Computed properties of TaNb2WAs4 (Pmm2)

This crystal was built from TaNb2WN4 (Pmm2; itself made from WN by substitution) by replacing N by As.

PBEsol: plane-wave DFT (VASP), gave the structure
PET-MAD-S 1.6: machine-learned potential, relaxed for itself

Computing times, on virtual CPUs of a shared server
Method | k-points | One run
PBEsol (VASP) | 10×11×3 | 2.9 min on 2 CPUs
TPSS (VASP) | 10×11×3 | 4.6 min on 4 CPUs
PET-MAD-S 1.6 | n/a | under 1 s on 1 CPU
One run is the wall time to compute the 8-atom cell from scratch, at fixed geometry with those k-points, plus any analysis of its bands, orbitals and charges, which differs between methods.

The density of states is a broadened average over interpolated bands, and can be 20% or more from the value at the Fermi level itself.

The crystal is orthorhombic (Pmm2). Its primitive cell in extended XYZ format, in Å:
8
Lattice="3.3683 0 0 0 3.4236 0 0 0 11.6587" pbc="T T T"
As 1.684 0 10.658
As 0 0 7.751
As 1.684 0 4.907
As 0 0 1.951
Nb 0 1.712 11.648
Nb 1.684 1.712 8.691
Ta 1.684 1.712 2.963
W 0 1.712 5.838

Formation energy (eV/atom): PBEsol gives −0.514, PET-MAD-S 1.6 gives −0.528
Volume per atom (Å³): PBEsol gives 16.81, PET-MAD-S 1.6 gives 17.11
Bulk modulus (GPa): PET-MAD-S 1.6 gives 168
Density of states at E_F (states/eV per atom): PBEsol gives 0.37

It has no band gap in PBEsol, and the states at the Fermi level are mainly Nb d and W d.

At 0 K, PET-MAD-S 1.6 finds no imaginary vibration in a supercell of 32 atoms.